Relaxed structures: SrO

The crystal structure of SrO was changed from rocksalt to wurtzite or zinc blende. The composition was held, and the atoms and the lattice relaxed within each structure's symmetry.

SrO (Fm-3m), relaxed in N12 (VASP):
{"group": "Fm-3m", "cell": {"a": 5.127}, "sites": [["O", "4b", 0, 0, 0.5], ["Sr", "4a", 0, 0, 0]]}

SrO (Fm-3m), relaxed in AM05 (Quantum ESPRESSO):
{"group": "Fm-3m", "cell": {"a": 5.145}, "sites": [["O", "4b", 0, 0, 0.5], ["Sr", "4a", 0, 0, 0]]}

SrO (Fm-3m), relaxed in B3PW91 (VASP):
{"group": "Fm-3m", "cell": {"a": 5.17}, "sites": [["O", "4b", 0, 0, 0.5], ["Sr", "4a", 0, 0, 0]]}

SrO (Fm-3m), relaxed in optB88-vdW (SIESTA):
{"group": "Fm-3m", "cell": {"a": 5.177}, "sites": [["O", "4b", 0, 0, 0.5], ["Sr", "4a", 0, 0, 0]]}

SrO (P63/mmc), relaxed in HSE06 (VASP):
{"group": "P6_3/mmc", "cell": {"a": 4.273, "c": 5.147}, "sites": [["O", "2c", "1/3", "2/3", 0.25], ["Sr", "2d", "1/3", "2/3", 0.75]]}

SrO (P63/mmc), relaxed in PBEsol (VASP):
{"group": "P6_3/mmc", "cell": {"a": 4.247, "c": 5.12}, "sites": [["O", "2c", "1/3", "2/3", 0.25], ["Sr", "2d", "1/3", "2/3", 0.75]]}

SrO (P63/mmc), relaxed in N12 (VASP):
{"group": "P6_3/mmc", "cell": {"a": 4.238, "c": 5.112}, "sites": [["O", "2c", "1/3", "2/3", 0.25], ["Sr", "2d", "1/3", "2/3", 0.75]]}

SrO (P63/mmc), relaxed in AM05 (Quantum ESPRESSO):
{"group": "P6_3/mmc", "cell": {"a": 4.254, "c": 5.133}, "sites": [["O", "2c", "1/3", "2/3", 0.25], ["Sr", "2d", "1/3", "2/3", 0.75]]}

SrO (P63/mmc), relaxed in optB88-vdW (SIESTA):
{"group": "P6_3/mmc", "cell": {"a": 4.279, "c": 5.172}, "sites": [["O", "2c", "1/3", "2/3", 0.25], ["Sr", "2d", "1/3", "2/3", 0.75]]}

SrO (F-43m), relaxed in HSE06 (VASP):
{"group": "F-43m", "cell": {"a": 5.59}, "sites": [["O", "4d", 0.25, 0.25, 0.75], ["Sr", "4a", 0, 0, 0]]}

SrO (F-43m), relaxed in PBEsol (VASP):
{"group": "F-43m", "cell": {"a": 5.554}, "sites": [["O", "4d", 0.25, 0.25, 0.75], ["Sr", "4a", 0, 0, 0]]}

SrO (F-43m), relaxed in r2SCAN (VASP):
{"group": "F-43m", "cell": {"a": 5.597}, "sites": [["O", "4d", 0.25, 0.25, 0.75], ["Sr", "4a", 0, 0, 0]]}

SrO (F-43m), relaxed in N12 (VASP):
{"group": "F-43m", "cell": {"a": 5.544}, "sites": [["O", "4d", 0.25, 0.25, 0.75], ["Sr", "4a", 0, 0, 0]]}

SrO (F-43m), relaxed in AM05 (Quantum ESPRESSO):
{"group": "F-43m", "cell": {"a": 5.564}, "sites": [["O", "4d", 0.25, 0.25, 0.75], ["Sr", "4a", 0, 0, 0]]}

SrO (F-43m), relaxed in B3PW91 (VASP):
{"group": "F-43m", "cell": {"a": 5.605}, "sites": [["O", "4d", 0.25, 0.25, 0.75], ["Sr", "4a", 0, 0, 0]]}

SrO (F-43m), relaxed in optB88-vdW (SIESTA):
{"group": "F-43m", "cell": {"a": 5.597}, "sites": [["O", "4d", 0.25, 0.25, 0.75], ["Sr", "4a", 0, 0, 0]]}
